Relaxed structures from a DFT study of Mg on Ta's site in Ta3N5 (Cmcm)

They can include metastable forms and reference structures, such as a clean host or a free molecule. Learned potentials proposed many of the starting structures, and made any amorphous part.

A periodic cell (MgN50Ta29, atomic moments summing to 0.7 μB), relaxed in r2SCAN:
80
Lattice="0 -10.2616 0 0 0 10.2984 -9.6807 -5.1308 0" pbc="T T T"
Ta -7.702 -11.648 0.601
Ta -3.851 -11.629 0.641
Ta -9.669 -6.642 0.609
Ta -5.808 -6.499 0.633
Ta -1.959 -6.516 0.605
N -9.677 -12.364 0.694
N -5.793 -12.226 0.758
N -7.73 -7.106 0.797
N -3.876 -7.1 0.76
N -1.938 -1.979 0.791
N -7.762 -9.807 1.224
N -3.877 -9.775 1.237
N -1.918 -4.675 1.223
N -5.799 -4.644 1.235
N -9.674 -15.183 1.898
N -7.728 -12.647 2.575
Ta -7.754 -8.291 2.59
Ta -3.897 -8.235 2.585
Ta -0.003 -8.093 2.604
N -9.678 -7.719 2.562
N -5.8 -7.572 2.575
N -1.944 -7.506 2.576
Ta -1.934 -3.16 2.587
Ta -5.795 -3.104 2.587
N -3.872 -2.437 2.577
N -9.673 -15.16 3.27
N -3.861 -9.774 3.926
N -5.799 -4.642 3.928
N -7.727 -9.801 3.955
N -1.935 -4.67 3.952
N -9.677 -12.276 4.403
N -5.789 -12.225 4.386
N -7.739 -7.093 4.364
N -3.883 -7.095 4.383
N -1.931 -1.967 4.371
Ta -3.856 -11.621 4.538
Ta -5.812 -6.49 4.542
Ta -7.737 -11.685 4.577
Ta -9.673 -6.585 4.638
Ta -1.934 -6.552 4.574
Ta -7.723 -8.909 5.76
Ta -3.86 -8.88 5.77
Ta -1.944 -3.775 5.755
Ta -5.804 -3.745 5.773
Mg -9.674 -13.875 5.918
N -7.673 -13.374 5.942
N -9.672 -8.285 5.893
N -5.817 -8.276 5.926
N -1.994 -8.241 5.944
N -3.846 -3.148 5.927
N -9.67 -5.614 6.286
N -7.707 -10.728 6.406
N -3.849 -10.738 6.378
N -5.822 -5.606 6.377
N -1.97 -5.596 6.404
Ta -7.649 -12.286 7.682
Ta -3.818 -12.256 7.73
N -7.78 -7.792 7.743
Ta -2.008 -7.154 7.682
Ta -5.835 -7.129 7.727
Ta -9.666 -7.006 7.692
N -1.882 -2.656 7.744
N -9.674 -12.864 7.795
N -5.747 -12.942 7.752
N -3.918 -7.819 7.757
N -7.703 -10.744 9.078
N -3.862 -10.742 9.088
N -5.791 -5.612 9.084
N -1.962 -5.614 9.078
N -9.674 -5.537 9.239
N -7.7 -13.44 9.533
Ta -0.001 -8.709 9.458
N -1.969 -8.31 9.531
N -9.673 -8.259 9.592
N -5.831 -8.285 9.551
N -3.841 -3.159 9.551
Ta -7.745 -8.908 9.678
Ta -3.902 -8.894 9.685
Ta -5.777 -3.766 9.685
Ta -1.936 -3.776 9.674

A periodic cell (MgN100Ta59, charge -3), relaxed in r2SCAN:
160
Lattice="5.8084 -5.1308 10.2984 5.8084 -5.1308 -10.2984 13.553 5.1308 0" pbc="T T T"
Ta 15.488 -1.361 -9.687
N 13.553 -1.964 -9.548
N 5.805 -4.644 -9.122
Ta 9.681 -3.108 -7.729
Ta 13.558 -3.103 -7.734
N 11.627 -2.421 -7.735
N 15.49 -2.42 -7.732
N 5.806 -4.66 -6.471
N 9.683 -4.643 -6.385
N 13.549 -4.643 -6.383
N 15.49 0.487 -6.383
N 9.697 -1.964 -5.932
N 13.56 -1.966 -5.918
N 17.43 -1.97 -5.916
N 21.29 -1.968 -5.917
Ta 9.668 -6.487 -5.77
Ta 11.62 -1.371 -5.768
Ta 15.502 -1.355 -5.765
Ta 7.722 -1.41 -5.742
Ta 19.361 -1.273 -5.733
Ta 13.553 -3.753 -4.54
Ta 17.434 -3.76 -4.539
Mg 5.81 -3.722 -4.502
Ta 9.655 -3.734 -4.535
Ta 15.519 1.397 -4.534
N 15.486 -3.157 -4.395
N 19.361 -3.246 -4.383
N 3.828 -3.094 -4.388
N 7.793 -3.093 -4.389
N 11.624 -3.144 -4.395
N 13.549 1.983 -4.398
N 9.66 -5.605 -3.933
N 13.549 -5.607 -3.932
N 19.365 -0.556 -3.923
N 7.737 -0.467 -3.905
N 11.622 -0.478 -3.922
N 15.509 -0.476 -3.928
N 11.616 -7.816 -2.591
Ta 9.677 -7.138 -2.588
Ta 13.557 -7.145 -2.58
N 9.705 -2.715 -2.558
N 13.559 -2.707 -2.576
N 17.42 -2.706 -2.579
N 21.301 -2.705 -2.581
Ta 3.896 -2.045 -2.611
Ta 7.73 -2.046 -2.611
Ta 11.62 -2.025 -2.576
Ta 15.497 -2.012 -2.587
Ta 19.364 -1.98 -2.648
N 11.612 2.421 -2.578
N 15.469 2.418 -2.561
Ta 13.556 3.107 -2.579
N 5.811 -2.628 -2.488
N 9.686 -5.612 -1.232
N 13.563 -5.612 -1.233
N 17.431 -5.611 -1.233
N 21.297 -5.61 -1.233
N 3.854 -0.48 -1.227
N 7.768 -0.481 -1.224
N 11.617 -0.487 -1.227
N 15.48 -0.482 -1.23
N 19.361 -0.48 -1.213
N 9.677 -8.285 -0.772
N 13.553 -8.289 -0.772
N 3.861 -3.166 -0.758
N 7.761 -3.165 -0.755
N 11.631 -3.161 -0.753
N 15.493 -3.155 -0.763
N 9.679 1.972 -0.765
N 13.541 1.965 -0.761
Ta 5.811 -3.746 -0.657
N 19.36 -3.174 -0.736
Ta 11.609 -8.891 -0.628
Ta 9.688 -3.765 -0.623
Ta 13.565 -3.766 -0.618
Ta 17.443 -3.753 -0.63
Ta 21.28 -3.749 -0.629
Ta 7.747 1.361 -0.628
Ta 11.613 1.366 -0.618
Ta 15.486 1.373 -0.625
Ta 9.697 -6.509 0.621
Ta 13.539 -6.511 0.623
Ta 17.422 -6.497 0.61
Ta 3.871 -1.367 0.601
Ta 7.751 -1.368 0.602
Ta 11.619 -1.374 0.62
Ta 15.486 -1.365 0.614
Ta 19.363 -1.356 0.608
Ta 13.549 3.766 0.61
N 11.619 -7.089 0.732
N 15.492 -7.099 0.752
N 5.811 -1.958 0.752
N 9.686 -1.971 0.764
N 13.555 -1.971 0.765
N 17.422 -1.965 0.758
N 21.297 -1.967 0.755
N 11.611 3.163 0.751
N 15.486 3.165 0.752
N 9.69 -4.653 1.226
N 13.557 -4.652 1.223
N 5.806 -4.64 1.228
N 17.417 -4.648 1.222
N 21.296 -4.647 1.22
N 3.879 0.484 1.22
N 7.748 0.487 1.223
N 11.612 0.481 1.222
N 15.481 0.483 1.222
N 13.55 2.673 2.539
Ta 11.614 -8.277 2.633
N 9.674 -7.568 2.565
N 13.563 -7.566 2.564
Ta 5.798 -3.109 2.557
Ta 9.673 -3.128 2.582
Ta 13.554 -3.128 2.585
Ta 17.425 -3.113 2.566
Ta 21.296 -3.109 2.57
N 3.87 -2.426 2.567
N 7.744 -2.431 2.571
N 11.617 -2.443 2.574
N 15.488 -2.432 2.571
N 19.354 -2.432 2.57
Ta 11.628 2.03 2.576
Ta 15.472 2.03 2.574
N 5.802 -4.643 3.918
N 9.652 -4.647 3.931
N 13.579 -4.647 3.931
N 17.432 -4.647 3.92
N 11.607 0.483 3.912
N 15.498 0.483 3.913
N 11.618 -7.016 4.326
N 5.804 -1.96 4.382
N 9.677 -1.955 4.378
N 13.552 -1.953 4.38
N 17.422 -1.968 4.38
N 21.285 -1.964 4.367
Ta 7.737 -1.364 4.524
Ta 11.611 -1.365 4.526
Ta 15.489 -1.364 4.527
Ta 19.361 -1.368 4.526
Ta 9.704 -6.54 4.557
Ta 9.679 -3.772 5.749
Ta 13.556 -3.773 5.75
Ta 5.806 -3.758 5.757
Ta 17.432 -3.76 5.761
Ta 15.482 1.371 5.76
N 3.875 -3.158 5.901
N 7.745 -3.156 5.902
N 11.618 -3.162 5.903
N 15.49 -3.161 5.905
N 9.695 -5.597 6.392
N 11.596 -0.488 6.367
N 15.512 -0.487 6.367
N 19.363 -0.477 6.369
N 9.681 -2.689 7.72
N 13.554 -2.689 7.721
Ta 11.618 -2.019 7.716
Ta 15.49 -2.017 7.718
N 19.356 -0.485 9.049
N 11.618 -3.163 9.53
Ta 9.679 -3.769 9.67

A periodic cell (MgN100Ta59, charge -1), relaxed in r2SCAN:
160
Lattice="5.8084 -5.1308 10.2984 5.8084 -5.1308 -10.2984 13.553 5.1308 0" pbc="T T T"
Ta 15.481 -1.361 -9.683
N 13.554 -1.977 -9.537
N 5.798 -4.646 -8.924
Ta 9.693 -3.127 -7.715
Ta 13.537 -3.133 -7.721
N 15.459 -2.45 -7.739
N 11.621 -2.431 -7.724
N 9.677 -4.664 -6.37
N 13.537 -4.667 -6.364
N 15.486 0.468 -6.382
N 17.366 -2.078 -5.927
N 21.361 -2.08 -5.928
N 9.686 -1.982 -5.919
N 13.55 -1.989 -5.904
Ta 9.697 -6.513 -5.757
Ta 19.363 -1.748 -5.803
Ta 11.615 -1.386 -5.758
Ta 15.475 -1.38 -5.764
Ta 7.724 -1.435 -5.724
N 5.808 -5.045 -5.413
Ta 9.656 -3.753 -4.521
Ta 13.532 -3.785 -4.52
Ta 17.375 -3.818 -4.509
Ta 15.511 1.379 -4.53
N 19.366 -3.295 -4.398
N 11.613 -3.16 -4.381
N 15.462 -3.192 -4.377
N 13.553 1.973 -4.362
Mg 5.806 -3.433 -4.344
N 3.797 -3.086 -4.337
N 7.814 -3.085 -4.34
N 19.365 -0.526 -4.107
N 9.673 -5.631 -3.924
N 13.531 -5.637 -3.91
N 7.733 -0.482 -3.899
N 11.63 -0.496 -3.914
N 15.505 -0.495 -3.934
Ta 19.364 -1.865 -2.707
Ta 13.561 -7.169 -2.557
Ta 9.677 -7.144 -2.572
N 13.556 -2.73 -2.564
N 17.418 -2.682 -2.605
N 21.313 -2.684 -2.597
Ta 3.852 -2.034 -2.567
Ta 7.768 -2.033 -2.57
Ta 11.632 -2.032 -2.565
Ta 15.499 -2.01 -2.586
N 11.621 2.397 -2.553
Ta 13.547 3.101 -2.555
N 11.623 -7.874 -2.528
N 9.719 -2.724 -2.529
N 15.447 2.409 -2.522
N 5.806 -2.573 -2.441
N 19.35 -0.445 -1.259
N 9.69 -5.615 -1.22
N 13.572 -5.623 -1.219
N 17.446 -5.624 -1.232
N 21.292 -5.624 -1.233
N 3.821 -0.483 -1.206
N 7.806 -0.486 -1.203
N 11.64 -0.498 -1.215
N 15.459 -0.485 -1.225
N 15.506 -3.164 -0.769
N 19.36 -3.138 -0.826
N 9.673 -8.299 -0.741
N 13.546 -8.299 -0.721
Ta 17.459 -3.752 -0.661
Ta 21.262 -3.755 -0.664
Ta 5.808 -3.713 -0.651
N 3.85 -3.167 -0.732
N 7.765 -3.169 -0.738
N 11.639 -3.176 -0.733
N 9.686 1.963 -0.742
N 13.537 1.988 -0.698
Ta 11.604 -8.893 -0.626
Ta 9.695 -3.758 -0.612
Ta 13.575 -3.763 -0.62
Ta 11.615 1.35 -0.606
Ta 7.752 1.354 -0.611
Ta 15.476 1.362 -0.61
Ta 9.606 -6.491 0.611
Ta 13.624 -6.491 0.62
Ta 17.449 -6.489 0.61
Ta 3.874 -1.374 0.625
Ta 7.76 -1.379 0.624
Ta 11.625 -1.406 0.627
Ta 15.491 -1.396 0.608
Ta 19.339 -1.355 0.572
N 17.428 -1.983 0.744
N 21.263 -1.968 0.734
Ta 13.546 3.744 0.679
N 11.613 -7.057 0.782
N 15.516 -7.096 0.759
N 5.819 -1.968 0.758
N 9.694 -1.993 0.779
N 13.563 -1.992 0.775
N 11.605 3.16 0.794
N 15.486 3.159 0.796
N 5.805 -4.656 1.221
N 9.65 -4.665 1.24
N 13.6 -4.659 1.232
N 17.457 -4.643 1.209
N 21.261 -4.641 1.203
N 11.586 0.449 1.228
N 15.514 0.449 1.228
N 3.893 0.478 1.234
N 7.737 0.472 1.239
Ta 11.607 -8.108 2.432
N 9.64 -7.572 2.548
N 13.58 -7.575 2.556
Ta 5.824 -3.147 2.561
Ta 9.679 -3.147 2.601
Ta 13.563 -3.145 2.602
Ta 17.435 -3.133 2.567
Ta 21.268 -3.129 2.566
N 3.904 -2.46 2.558
N 11.624 -2.471 2.586
N 15.502 -2.453 2.576
N 7.75 -2.448 2.581
N 19.352 -2.421 2.565
Ta 11.548 1.964 2.568
Ta 15.553 1.961 2.566
N 13.551 2.59 2.556
N 5.822 -4.671 3.94
N 9.677 -4.676 3.942
N 13.556 -4.675 3.938
N 17.438 -4.665 3.925
N 11.564 0.429 3.928
N 15.551 0.429 3.93
N 11.611 -7.135 4.31
N 5.813 -1.992 4.393
N 9.676 -1.987 4.394
N 13.56 -1.98 4.395
N 17.436 -2.001 4.396
N 21.287 -1.99 4.377
Ta 7.741 -1.386 4.54
Ta 11.613 -1.407 4.536
Ta 15.503 -1.409 4.534
Ta 19.364 -1.396 4.546
Ta 9.692 -6.565 4.575
Ta 5.828 -3.79 5.77
Ta 9.684 -3.791 5.76
Ta 13.558 -3.792 5.76
Ta 17.436 -3.781 5.77
Ta 15.546 1.312 5.789
N 3.907 -3.188 5.933
N 7.748 -3.174 5.93
N 11.618 -3.191 5.925
N 15.497 -3.195 5.925
N 9.688 -5.613 6.4
N 11.592 -0.526 6.386
N 15.529 -0.527 6.386
N 19.37 -0.499 6.406
N 9.677 -2.713 7.744
N 13.559 -2.714 7.736
Ta 11.622 -2.051 7.737
Ta 15.493 -2.051 7.737
N 19.35 -0.483 9.146
N 11.621 -3.181 9.547
Ta 9.682 -3.776 9.684

A periodic cell (MgN100Ta59, charge +1), relaxed in r2SCAN:
160
Lattice="5.8084 -5.1308 10.2984 5.8084 -5.1308 -10.2984 13.553 5.1308 0" pbc="T T T"
Ta 15.464 -1.352 -9.668
N 13.543 -1.964 -9.54
N 5.802 -4.94 -8.35
Ta 9.698 -3.087 -7.726
Ta 13.549 -3.109 -7.729
N 11.615 -2.411 -7.728
N 15.461 -2.416 -7.725
N 5.802 -4.922 -7.094
N 9.685 -4.631 -6.39
N 13.547 -4.645 -6.38
N 15.488 0.506 -6.375
N 21.319 -1.958 -5.952
N 5.806 -2.011 -5.897
N 9.686 -1.96 -5.916
N 13.548 -1.966 -5.91
N 17.403 -1.962 -5.947
Ta 9.696 -6.477 -5.798
Ta 11.622 -1.362 -5.758
Ta 15.475 -1.346 -5.777
Ta 7.744 -1.41 -5.696
Ta 19.359 -1.587 -5.638
Ta 13.544 -3.753 -4.542
Ta 17.381 -3.795 -4.529
Ta 9.659 -3.733 -4.529
N 19.363 -3.215 -4.454
Ta 15.512 1.389 -4.513
N 15.482 -3.159 -4.402
N 7.797 -3.109 -4.355
N 11.623 -3.142 -4.391
Mg 5.808 -3.641 -4.314
N 3.816 -3.114 -4.339
N 13.55 2.022 -4.345
N 19.349 -0.521 -4.075
N 9.657 -5.607 -3.945
N 13.579 -5.609 -3.936
N 7.766 -0.466 -3.89
N 11.631 -0.473 -3.914
N 15.479 -0.48 -3.929
N 11.615 -7.796 -2.591
Ta 9.597 -7.099 -2.615
Ta 13.639 -7.117 -2.604
N 13.567 -2.714 -2.575
N 17.436 -2.682 -2.607
N 21.263 -2.655 -2.616
Ta 3.87 -2.024 -2.576
Ta 7.766 -2.035 -2.58
Ta 11.634 -2.027 -2.579
Ta 15.497 -2.009 -2.591
Ta 19.34 -1.902 -2.618
Ta 13.548 3.169 -2.592
N 9.719 -2.715 -2.545
N 11.628 2.449 -2.541
N 15.448 2.459 -2.517
N 5.815 -2.607 -2.448
N 9.668 -5.608 -1.233
N 13.589 -5.608 -1.233
N 17.447 -5.604 -1.23
N 21.262 -5.609 -1.223
N 3.876 -0.476 -1.205
N 7.789 -0.483 -1.207
N 11.617 -0.492 -1.227
N 15.498 -0.483 -1.235
N 19.359 -0.446 -1.249
Ta 11.606 -8.731 -0.878
N 9.644 -8.301 -0.798
N 13.571 -8.303 -0.787
N 15.507 -3.146 -0.765
N 19.357 -3.136 -0.787
Ta 5.831 -3.694 -0.659
N 3.864 -3.158 -0.735
N 7.783 -3.165 -0.738
N 11.647 -3.156 -0.748
N 9.674 1.975 -0.749
N 13.54 1.962 -0.703
Ta 9.708 -3.752 -0.616
Ta 13.574 -3.754 -0.618
Ta 21.26 -3.754 -0.631
Ta 17.448 -3.747 -0.631
Ta 11.567 1.333 -0.621
Ta 15.53 1.346 -0.629
Ta 7.741 1.356 -0.616
Ta 9.651 -6.508 0.588
Ta 13.583 -6.508 0.591
Ta 17.433 -6.483 0.611
Ta 3.891 -1.355 0.63
Ta 7.777 -1.368 0.622
Ta 11.631 -1.392 0.63
Ta 15.496 -1.382 0.62
Ta 19.352 -1.337 0.597
Ta 13.545 3.509 0.561
N 11.613 -7.243 0.674
N 15.492 -7.083 0.75
N 21.288 -1.952 0.749
N 5.832 -1.965 0.754
N 9.703 -1.994 0.775
N 13.568 -1.985 0.771
N 17.434 -1.965 0.761
N 11.582 3.179 0.791
N 15.512 3.188 0.795
N 9.734 -4.681 1.229
N 13.535 -4.672 1.224
N 5.809 -4.642 1.232
N 17.438 -4.635 1.22
N 21.283 -4.623 1.22
N 3.881 0.501 1.23
N 7.749 0.485 1.232
N 11.573 0.469 1.214
N 15.523 0.474 1.213
Ta 5.821 -3.122 2.545
N 13.549 2.526 2.537
Ta 11.614 -8.041 2.602
N 9.668 -7.527 2.564
N 13.558 -7.525 2.561
Ta 9.693 -3.148 2.585
Ta 13.559 -3.146 2.591
Ta 17.433 -3.115 2.573
Ta 21.276 -3.089 2.576
N 3.905 -2.426 2.573
N 7.763 -2.447 2.579
N 11.632 -2.449 2.58
N 15.499 -2.439 2.578
N 19.362 -2.403 2.582
Ta 11.589 1.992 2.577
Ta 15.509 1.995 2.571
N 5.815 -4.657 3.935
N 9.694 -4.672 3.94
N 13.55 -4.665 3.942
N 17.442 -4.637 3.936
N 11.568 0.468 3.93
N 15.544 0.469 3.93
N 5.822 -1.966 4.393
N 9.689 -1.979 4.381
N 13.564 -1.967 4.386
N 17.435 -1.972 4.394
N 21.291 -1.963 4.392
Ta 7.755 -1.365 4.511
Ta 11.621 -1.389 4.524
Ta 15.499 -1.39 4.527
Ta 19.36 -1.384 4.546
Ta 9.682 -6.543 4.604
Ta 9.696 -3.77 5.746
Ta 5.826 -3.741 5.708
Ta 13.563 -3.769 5.76
Ta 17.432 -3.758 5.776
Ta 15.535 1.334 5.759
N 3.886 -3.162 5.91
N 7.755 -3.16 5.916
N 11.629 -3.16 5.913
N 15.503 -3.153 5.918
N 9.677 -5.595 6.409
N 11.614 -0.491 6.377
N 15.514 -0.487 6.382
N 19.367 -0.446 6.421
N 9.705 -2.673 7.719
N 13.566 -2.698 7.729
Ta 11.649 -2.016 7.732
Ta 15.494 -2.013 7.739
N 19.349 -0.418 9.281
N 11.622 -3.155 9.537
Ta 9.695 -3.769 9.677

A periodic cell (MgN100Ta59, charge -2, atomic moments summing to 0.7 μB), relaxed in r2SCAN:
160
Lattice="5.8084 -5.1308 10.2984 5.8084 -5.1308 -10.2984 13.553 5.1308 0" pbc="T T T"
Ta 15.483 -1.364 -9.687
N 13.552 -1.969 -9.546
N 5.799 -4.649 -9.068
Ta 9.682 -3.11 -7.732
Ta 13.554 -3.112 -7.733
N 11.622 -2.425 -7.734
N 15.484 -2.427 -7.733
N 5.806 -4.699 -6.563
N 13.549 -4.651 -6.382
N 9.681 -4.647 -6.386
N 15.487 0.485 -6.387
N 9.691 -1.967 -5.927
N 13.557 -1.972 -5.917
N 17.42 -1.987 -5.921
N 21.298 -1.986 -5.922
Ta 9.673 -6.493 -5.774
Ta 11.621 -1.374 -5.769
Ta 15.495 -1.359 -5.772
Ta 7.734 -1.423 -5.738
Ta 19.36 -1.359 -5.721
Ta 13.55 -3.763 -4.538
Ta 17.424 -3.772 -4.541
Ta 9.658 -3.745 -4.531
Ta 15.511 1.387 -4.532
Mg 5.807 -3.68 -4.444
N 15.485 -3.167 -4.395
N 19.361 -3.216 -4.407
N 3.818 -3.108 -4.376
N 7.797 -3.108 -4.378
N 11.623 -3.148 -4.395
N 13.546 1.983 -4.39
N 19.361 -0.536 -3.987
N 9.667 -5.616 -3.934
N 13.545 -5.618 -3.931
N 7.738 -0.478 -3.907
N 11.622 -0.482 -3.924
N 15.503 -0.484 -3.933
N 11.615 -7.838 -2.571
Ta 13.558 -7.154 -2.579
Ta 9.675 -7.144 -2.589
N 9.707 -2.717 -2.556
N 13.559 -2.711 -2.577
N 17.426 -2.697 -2.591
N 21.294 -2.695 -2.591
Ta 3.883 -2.048 -2.603
Ta 7.738 -2.049 -2.605
Ta 11.623 -2.027 -2.578
Ta 15.496 -2.014 -2.591
Ta 19.361 -1.965 -2.64
N 11.611 2.418 -2.575
N 15.461 2.416 -2.554
Ta 13.551 3.109 -2.573
N 5.808 -2.629 -2.485
N 9.685 -5.613 -1.237
N 13.564 -5.615 -1.237
N 17.432 -5.615 -1.236
N 21.293 -5.615 -1.235
N 3.851 -0.485 -1.224
N 7.771 -0.486 -1.223
N 11.621 -0.49 -1.227
N 15.474 -0.485 -1.232
N 19.358 -0.47 -1.235
N 9.672 -8.293 -0.77
N 13.551 -8.295 -0.765
N 3.856 -3.168 -0.754
N 7.761 -3.168 -0.753
N 11.632 -3.165 -0.753
N 15.496 -3.16 -0.769
N 19.358 -3.158 -0.778
N 9.678 1.97 -0.763
Ta 5.808 -3.734 -0.66
N 13.538 1.974 -0.746
Ta 11.608 -8.89 -0.623
Ta 9.689 -3.763 -0.625
Ta 13.565 -3.766 -0.624
Ta 17.439 -3.757 -0.636
Ta 21.28 -3.755 -0.637
Ta 7.745 1.355 -0.627
Ta 11.609 1.361 -0.618
Ta 15.482 1.369 -0.624
Ta 9.673 -6.502 0.611
Ta 13.558 -6.506 0.614
Ta 17.427 -6.499 0.607
Ta 3.869 -1.37 0.605
Ta 7.753 -1.373 0.605
Ta 11.62 -1.38 0.617
Ta 15.486 -1.372 0.611
Ta 19.356 -1.35 0.598
Ta 13.546 3.747 0.63
N 11.615 -7.093 0.733
N 15.496 -7.1 0.747
N 21.286 -1.967 0.742
N 5.811 -1.964 0.751
N 9.687 -1.977 0.765
N 13.556 -1.978 0.764
N 17.424 -1.97 0.751
N 11.605 3.16 0.759
N 15.486 3.16 0.76
N 9.682 -4.656 1.223
N 13.564 -4.655 1.219
N 5.803 -4.645 1.224
N 17.431 -4.647 1.214
N 21.284 -4.643 1.213
N 3.875 0.484 1.221
N 7.745 0.481 1.224
N 11.607 0.473 1.22
N 15.485 0.474 1.222
N 13.548 2.653 2.542
Ta 11.611 -8.202 2.578
N 9.661 -7.54 2.556
N 13.568 -7.541 2.556
Ta 5.801 -3.118 2.557
Ta 9.676 -3.134 2.581
Ta 13.552 -3.135 2.583
Ta 17.426 -3.117 2.564
Ta 21.287 -3.109 2.564
N 11.618 -2.451 2.574
N 3.873 -2.433 2.566
N 7.744 -2.442 2.571
N 15.489 -2.442 2.57
N 19.355 -2.426 2.566
Ta 11.615 2.014 2.571
Ta 15.481 2.014 2.57
N 5.802 -4.651 3.922
N 9.679 -4.664 3.931
N 13.55 -4.664 3.929
N 17.433 -4.651 3.918
N 11.602 0.471 3.914
N 15.5 0.472 3.915
N 11.615 -7.12 4.346
N 5.805 -1.97 4.383
N 9.677 -1.968 4.38
N 13.552 -1.967 4.381
N 17.422 -1.974 4.379
N 21.285 -1.968 4.372
Ta 7.738 -1.372 4.523
Ta 11.612 -1.377 4.526
Ta 15.487 -1.376 4.526
Ta 19.357 -1.374 4.532
Ta 9.688 -6.553 4.56
Ta 9.681 -3.781 5.749
Ta 5.808 -3.765 5.757
Ta 13.553 -3.783 5.75
Ta 17.43 -3.765 5.761
Ta 15.49 1.36 5.758
N 3.876 -3.168 5.906
N 7.745 -3.165 5.905
N 11.616 -3.17 5.905
N 15.488 -3.17 5.904
N 9.688 -5.608 6.391
N 11.605 -0.494 6.367
N 15.502 -0.493 6.368
N 19.362 -0.482 6.377
N 9.679 -2.697 7.721
N 13.553 -2.699 7.72
Ta 11.619 -2.027 7.718
Ta 15.487 -2.025 7.719
N 19.354 -0.483 9.079
N 11.618 -3.167 9.53
Ta 9.679 -3.774 9.669

A periodic cell (MgN100Ta59, atomic moments summing to 0.7 μB), relaxed in r2SCAN:
160
Lattice="5.8084 -5.1308 10.2984 5.8084 -5.1308 -10.2984 13.553 5.1308 0" pbc="T T T"
Ta 15.474 -1.356 -9.673
N 13.547 -1.962 -9.542
N 5.799 -4.929 -8.411
Ta 9.69 -3.09 -7.727
Ta 13.55 -3.107 -7.731
N 11.614 -2.413 -7.731
N 15.465 -2.414 -7.728
N 5.801 -4.909 -7.056
N 9.683 -4.633 -6.39
N 13.547 -4.645 -6.382
N 15.486 0.504 -6.377
N 5.805 -2.033 -5.899
N 9.686 -1.961 -5.919
N 13.551 -1.965 -5.913
N 17.408 -1.975 -5.942
N 21.312 -1.973 -5.945
Ta 9.686 -6.482 -5.797
Ta 11.622 -1.364 -5.76
Ta 15.484 -1.349 -5.778
Ta 19.358 -1.472 -5.694
Ta 7.735 -1.417 -5.711
Ta 13.55 -3.751 -4.543
Ta 17.403 -3.777 -4.543
Ta 9.661 -3.732 -4.532
N 19.361 -3.182 -4.465
Ta 15.508 1.39 -4.516
N 15.485 -3.159 -4.401
N 7.801 -3.108 -4.356
N 11.625 -3.141 -4.392
Mg 5.807 -3.627 -4.34
N 3.81 -3.111 -4.342
N 13.548 2.02 -4.344
N 19.348 -0.503 -4.072
N 9.654 -5.607 -3.945
N 13.578 -5.608 -3.938
N 7.756 -0.469 -3.894
N 11.628 -0.474 -3.917
N 15.486 -0.479 -3.93
N 11.615 -7.801 -2.584
Ta 9.599 -7.105 -2.615
Ta 13.636 -7.119 -2.602
N 13.566 -2.713 -2.576
N 17.435 -2.68 -2.607
N 21.262 -2.654 -2.617
Ta 3.869 -2.029 -2.58
Ta 7.763 -2.037 -2.585
Ta 11.634 -2.022 -2.576
Ta 15.496 -2.007 -2.591
Ta 19.339 -1.91 -2.644
Ta 13.547 3.164 -2.571
N 9.719 -2.711 -2.546
N 5.814 -2.608 -2.456
N 11.625 2.448 -2.549
N 15.446 2.457 -2.521
N 19.356 -0.448 -1.253
N 9.674 -5.61 -1.234
N 13.581 -5.612 -1.234
N 17.445 -5.604 -1.232
N 21.27 -5.608 -1.227
N 3.867 -0.477 -1.209
N 7.788 -0.482 -1.21
N 11.63 -0.488 -1.226
N 15.478 -0.481 -1.233
Ta 11.606 -8.732 -0.863
N 9.642 -8.297 -0.8
N 13.573 -8.301 -0.788
N 11.645 -3.161 -0.751
N 15.506 -3.154 -0.77
N 19.357 -3.137 -0.796
N 9.677 1.976 -0.757
Ta 5.821 -3.699 -0.665
N 3.858 -3.161 -0.743
N 7.779 -3.165 -0.741
N 13.538 1.993 -0.7
Ta 9.705 -3.757 -0.619
Ta 13.573 -3.76 -0.619
Ta 21.26 -3.753 -0.632
Ta 17.448 -3.747 -0.634
Ta 7.747 1.359 -0.619
Ta 11.589 1.35 -0.614
Ta 15.504 1.361 -0.621
Ta 9.654 -6.513 0.598
Ta 13.578 -6.514 0.602
Ta 17.434 -6.485 0.609
Ta 3.879 -1.362 0.624
Ta 7.772 -1.368 0.617
Ta 11.63 -1.388 0.622
Ta 15.493 -1.379 0.612
Ta 19.352 -1.337 0.588
Ta 13.544 3.61 0.618
N 11.612 -7.249 0.678
N 15.492 -7.083 0.748
N 21.287 -1.952 0.745
N 5.825 -1.963 0.752
N 9.7 -1.989 0.771
N 13.566 -1.987 0.77
N 17.433 -1.965 0.756
N 11.586 3.157 0.779
N 15.505 3.163 0.781
N 9.729 -4.677 1.227
N 13.536 -4.672 1.222
N 5.807 -4.643 1.23
N 17.442 -4.635 1.218
N 21.285 -4.625 1.216
N 3.876 0.498 1.227
N 7.749 0.486 1.23
N 11.581 0.465 1.217
N 15.512 0.468 1.217
Ta 5.816 -3.119 2.543
N 13.548 2.527 2.534
Ta 11.611 -8.104 2.595
N 9.666 -7.508 2.563
N 13.558 -7.51 2.56
Ta 9.692 -3.144 2.582
Ta 13.559 -3.144 2.588
Ta 17.434 -3.113 2.571
Ta 21.28 -3.091 2.575
N 11.629 -2.453 2.577
N 3.898 -2.423 2.571
N 7.758 -2.446 2.575
N 15.499 -2.446 2.576
N 19.363 -2.405 2.58
Ta 11.595 1.992 2.574
Ta 15.5 1.994 2.569
N 5.811 -4.657 3.932
N 9.695 -4.67 3.936
N 13.545 -4.666 3.939
N 17.445 -4.638 3.932
N 11.574 0.465 3.922
N 15.534 0.465 3.922
N 5.817 -1.964 4.39
N 9.686 -1.976 4.378
N 13.561 -1.969 4.383
N 17.433 -1.971 4.393
N 21.29 -1.963 4.391
Ta 7.75 -1.366 4.511
Ta 11.619 -1.386 4.526
Ta 15.495 -1.386 4.53
Ta 9.689 -6.549 4.59
Ta 19.36 -1.383 4.55
Ta 9.692 -3.776 5.743
Ta 5.817 -3.746 5.711
Ta 15.509 1.351 5.746
Ta 13.56 -3.775 5.756
Ta 17.432 -3.757 5.774
N 3.88 -3.162 5.91
N 7.751 -3.16 5.914
N 11.626 -3.163 5.91
N 15.5 -3.159 5.916
N 9.681 -5.597 6.405
N 11.627 -0.485 6.371
N 15.496 -0.482 6.375
N 19.365 -0.448 6.42
N 9.704 -2.67 7.716
N 13.564 -2.695 7.725
Ta 11.648 -2.011 7.723
Ta 15.492 -2.012 7.732
N 19.349 -0.412 9.262
N 11.624 -3.155 9.534
Ta 9.696 -3.77 9.677
